TaWMo2C4 (P-6m2)

TaWMo2C4 was derived from TaWMo2N4 (P3m1; itself made from WN by substitution) by replacing N by C.

Method
We optimised the atoms and lattice with plane-wave PBEsol in VASP, keeping the symmetry. For comparison we relaxed it with the machine-learned potential PET-MAD-S 1.6.

Computing times, on virtual CPUs of a shared server
Method | k-points | One run
PBEsol (VASP) | 13×13×3 | 2.1 min on 1 CPU
r2SCAN+rVV10 (VASP) | 13×13×3 | 5.1 min on 2 CPUs
PET-MAD-S 1.6 | n/a | under 1 s on 1 CPU
One run is the wall time to compute the 8-atom cell from scratch, at fixed geometry with those k-points, plus any analysis of its bands, orbitals and charges, which differs between methods.

The cell's proportions changed by 73% as it relaxed. The density of states is a broadened average over interpolated bands, and can be 20% or more from the value at the Fermi level itself. The formation energy's elemental references include diamond-cubic C.

Structure
{"space_group": "P-6m2 (No. 187)", "abc_angstrom": [3.609, 3.609, 8.58], "angles": [90, 90, 120], "sites": [["C", "1e", 0.6667, 0.3333, 0], ["C", "2g", 0, 0, 0.2481], ["C", "1f", 0.6667, 0.3333, 0.5], ["Mo", "2i", 0.6667, 0.3333, 0.248], ["Ta", "1b", 0, 0, 0.5], ["W", "1a", 0, 0, 0]]}

Properties
Formation energy (eV/atom): PBEsol gives −0.070, PET-MAD-S 1.6 gives −0.138
Volume per atom (Å³): PBEsol gives 12.10, PET-MAD-S 1.6 gives 12.26
Bulk modulus (GPa): PET-MAD-S 1.6 gives 262
Density of states at E_F (states/eV per atom): PBEsol gives 0.29

It has no band gap in PBEsol, and the states at the Fermi level are mainly Mo d and W d.

Stability
At 0 K, PET-MAD-S 1.6 finds no imaginary vibration in a supercell of 32 atoms.